Relaxed structures: WMo

In WMo, every Mo atom was replaced by Ti, Nb or Ta. Each began in the structure of WMo, and the atoms and the lattice relaxed within its symmetry.

WTi (Cmm2), relaxed in r2SCAN (VASP):
{"group": "Cmm2", "cell": {"a": 3.172, "b": 4.546, "c": 18.009}, "sites": [["Ti", "2a", 0, 0, 0.0057], ["Ti", "2b", 0, 0.5, 0.3759], ["Ti", "2b", 0, 0.5, 0.6233], ["Ti", "2b", 0, 0.5, 0.8687], ["W", "2a", 0, 0, 0.2507], ["W", "2a", 0, 0, 0.4993], ["W", "2a", 0, 0, 0.7472], ["W", "2b", 0, 0.5, 0.1291]]}

WTi (Cmm2), relaxed in PBEsol (VASP):
{"group": "Cmm2", "cell": {"a": 3.139, "b": 4.512, "c": 17.863}, "sites": [["Ti", "2a", 0, 0, 0.9949], ["Ti", "2b", 0, 0.5, 0.1313], ["Ti", "2b", 0, 0.5, 0.3767], ["Ti", "2b", 0, 0.5, 0.6235], ["W", "2a", 0, 0, 0.2529], ["W", "2a", 0, 0, 0.5004], ["W", "2a", 0, 0, 0.7488], ["W", "2b", 0, 0.5, 0.8714]]}

WNb (Cmm2), relaxed in r2SCAN (VASP):
{"group": "Cmm2", "cell": {"a": 3.22, "b": 4.555, "c": 18.339}, "sites": [["Nb", "2a", 0, 0, 0.0047], ["Nb", "2b", 0, 0.5, 0.3739], ["Nb", "2b", 0, 0.5, 0.6235], ["Nb", "2b", 0, 0.5, 0.8725], ["W", "2a", 0, 0, 0.2486], ["W", "2a", 0, 0, 0.4987], ["W", "2a", 0, 0, 0.7483], ["W", "2b", 0, 0.5, 0.1298]]}

WNb (Cmm2), relaxed in PBEsol (VASP):
{"group": "Cmm2", "cell": {"a": 3.198, "b": 4.525, "c": 18.194}, "sites": [["Nb", "2a", 0, 0, 0.0042], ["Nb", "2b", 0, 0.5, 0.374], ["Nb", "2b", 0, 0.5, 0.6237], ["Nb", "2b", 0, 0.5, 0.8728], ["W", "2a", 0, 0, 0.2487], ["W", "2a", 0, 0, 0.4989], ["W", "2a", 0, 0, 0.7485], ["W", "2b", 0, 0.5, 0.1292]]}

WTa (Cmm2), relaxed in r2SCAN (VASP):
{"group": "Cmm2", "cell": {"a": 3.221, "b": 4.618, "c": 18.15}, "sites": [["Ta", "2a", 0, 0, 0.9959], ["Ta", "2b", 0, 0.5, 0.1273], ["Ta", "2b", 0, 0.5, 0.3764], ["Ta", "2b", 0, 0.5, 0.6259], ["W", "2a", 0, 0, 0.2516], ["W", "2a", 0, 0, 0.5011], ["W", "2a", 0, 0, 0.7512], ["W", "2b", 0, 0.5, 0.8706]]}

WTa (Cmm2), relaxed in PBEsol (VASP):
{"group": "Cmm2", "cell": {"a": 3.202, "b": 4.575, "c": 18.073}, "sites": [["Ta", "2a", 0, 0, 0.9961], ["Ta", "2b", 0, 0.5, 0.1271], ["Ta", "2b", 0, 0.5, 0.3763], ["Ta", "2b", 0, 0.5, 0.6259], ["W", "2a", 0, 0, 0.2514], ["W", "2a", 0, 0, 0.5011], ["W", "2a", 0, 0, 0.7512], ["W", "2b", 0, 0.5, 0.871]]}

WTi (Cmm2), held on the lattice of WMo, relaxed in r2SCAN (VASP):
{"group": "Cmm2", "cell": {"a": 3.162, "b": 4.48, "c": 17.893}, "sites": [["Ti", "2a", 0, 0, 0.9956], ["Ti", "2b", 0, 0.5, 0.1304], ["Ti", "2b", 0, 0.5, 0.3764], ["Ti", "2b", 0, 0.5, 0.6239], ["W", "2a", 0, 0, 0.2525], ["W", "2a", 0, 0, 0.5004], ["W", "2a", 0, 0, 0.7491], ["W", "2b", 0, 0.5, 0.8718]]}

WTi (Cmm2), held on the lattice of WMo, relaxed in PBEsol (VASP):
{"group": "Cmm2", "cell": {"a": 3.142, "b": 4.448, "c": 17.8}, "sites": [["Ti", "2a", 0, 0, 0.0039], ["Ti", "2b", 0, 0.5, 0.3765], ["Ti", "2b", 0, 0.5, 0.6236], ["Ti", "2b", 0, 0.5, 0.8696], ["W", "2a", 0, 0, 0.2512], ["W", "2a", 0, 0, 0.4998], ["W", "2a", 0, 0, 0.7475], ["W", "2b", 0, 0.5, 0.1278]]}
